Relaxed structures: AgInSn

Films of AgInSn with (11-20) faces were cut to different thicknesses. Each has the bulk's composition, and bare surfaces. The in-plane lattice was held at the bulk's, and all atoms relaxed.

AgInSn (P3m1), relaxed in r2SCAN (VASP):
{"group": "P3m1", "cell": {"a": 3.534, "c": 6.518}, "sites": [["Ag", "1a", 0, 0, 0.9988], ["In", "1b", "1/3", "2/3", 0.686], ["Sn", "1c", "2/3", "1/3", 0.3152]]}

AgInSn (P3m1), relaxed in PBEsol (VASP):
{"group": "P3m1", "cell": {"a": 3.478, "c": 6.502}, "sites": [["Ag", "1a", 0, 0, 0.0011], ["In", "1b", "1/3", "2/3", 0.3132], ["Sn", "1c", "2/3", "1/3", 0.6856]]}

The (11-20) surface of AgInSn (P3m1), 3.5 Å film, relaxed in r2SCAN (VASP):
6
Lattice="6.5166 0 0 0 6.1219 0 0 0 14.7348" pbc="T T F"
Sn 2.018 4.591 6.15
In 4.361 1.531 7.063
Ag 0.138 0 7.366
Ag 0.138 3.061 7.369
In 4.361 4.592 7.672
Sn 2.018 1.53 8.585

The (11-20) surface of AgInSn (P3m1), 3.5 Å film, relaxed in PBEsol (VASP):
6
Lattice="6.4977 0 0 0 6.026 0 0 0 14.7348" pbc="T T F"
Sn 2.043 4.519 6.213
In 4.34 1.507 6.931
Ag 0.115 0 7.367
Ag 0.115 3.013 7.368
In 4.34 4.52 7.804
Sn 2.043 1.506 8.521

The (11-20) surface of AgInSn (P3m1), 5.2 Å film, relaxed in r2SCAN (VASP):
9
Lattice="6.5166 0 0 0 6.1219 0 0 0 16.4697" pbc="T T F"
In 4.376 0.962 6.355
Sn 1.94 4.962 6.644
Ag 6.473 2.819 6.776
Ag 0.098 0.307 8.235
Sn 2.353 2.264 8.235
In 4.555 4.431 8.235
Ag 6.473 2.819 9.694
Sn 1.94 4.962 9.826
In 4.376 0.962 10.115

The (11-20) surface of AgInSn (P3m1), 5.2 Å film, relaxed in PBEsol (VASP):
9
Lattice="6.4977 0 0 0 6.026 0 0 0 16.4697" pbc="T T F"
In 4.396 0.971 6.417
Sn 1.945 4.915 6.658
Ag 6.475 2.827 6.798
Ag 0.052 0.271 8.235
Sn 2.286 2.096 8.235
In 4.518 4.311 8.235
Ag 6.475 2.827 9.671
Sn 1.945 4.915 9.811
In 4.396 0.971 10.053

The (11-20) surface of AgInSn (P3m1), 6.9 Å film, relaxed in r2SCAN (VASP):
12
Lattice="6.5166 0 0 0 6.1219 0 0 0 18.2045" pbc="T T F"
In 4.696 1.095 6.543
Sn 2.105 5.081 6.679
Ag 6.442 3.346 6.831
Sn 2.026 1.811 7.954
In 4.29 4.172 8.374
Ag 6.508 5.922 8.462
Ag 6.508 2.861 9.742
In 4.29 1.111 9.83
Sn 2.026 4.872 10.251
Ag 6.442 0.285 11.374
Sn 2.105 2.02 11.525
In 4.696 4.156 11.662

The (11-20) surface of AgInSn (P3m1), 6.9 Å film, relaxed in PBEsol (VASP):
12
Lattice="6.4977 0 0 0 6.026 0 0 0 18.2045" pbc="T T F"
In 4.733 1.065 6.585
Sn 2.091 4.997 6.693
Ag 6.4 3.33 6.835
Sn 2.003 1.796 7.926
In 4.265 4.096 8.388
Ag 0.001 5.807 8.506
Ag 0.001 2.794 9.698
In 4.265 1.083 9.816
Sn 2.003 4.809 10.279
Ag 6.4 0.317 11.37
Sn 2.091 1.984 11.512
In 4.733 4.078 11.619

The (11-20) surface of AgInSn (P3m1), 8.7 Å film, relaxed in r2SCAN (VASP):
15
Lattice="6.5166 0 0 0 6.1219 0 0 0 19.9393" pbc="T T F"
Sn 2.101 5.374 6.408
In 4.684 1.175 6.68
Ag 0.146 3.313 6.913
In 4.186 4.001 7.997
Sn 1.955 1.676 8.304
Ag 6.406 5.748 8.386
In 4.555 1.156 9.97
Ag 6.446 3.245 9.97
Sn 2.178 5.06 9.97
Sn 1.955 1.676 11.636
Ag 6.406 5.748 11.554
In 4.186 4.001 11.942
Ag 0.146 3.313 13.027
In 4.684 1.175 13.26
Sn 2.101 5.374 13.531

The (11-20) surface of AgInSn (P3m1), 8.7 Å film, relaxed in PBEsol (VASP):
15
Lattice="6.4977 0 0 0 6.026 0 0 0 19.9393" pbc="T T F"
Sn 2.065 5.226 6.436
In 4.684 1.154 6.711
Ag 0.121 3.258 6.942
In 4.22 4.01 8.046
Sn 1.957 1.697 8.28
Ag 6.431 5.706 8.434
In 4.489 1.11 9.97
Ag 6.394 3.135 9.97
Sn 2.14 4.875 9.97
Ag 6.431 5.706 11.506
Sn 1.957 1.697 11.66
In 4.22 4.01 11.893
Ag 0.121 3.258 12.997
In 4.684 1.154 13.228
Sn 2.065 5.226 13.503
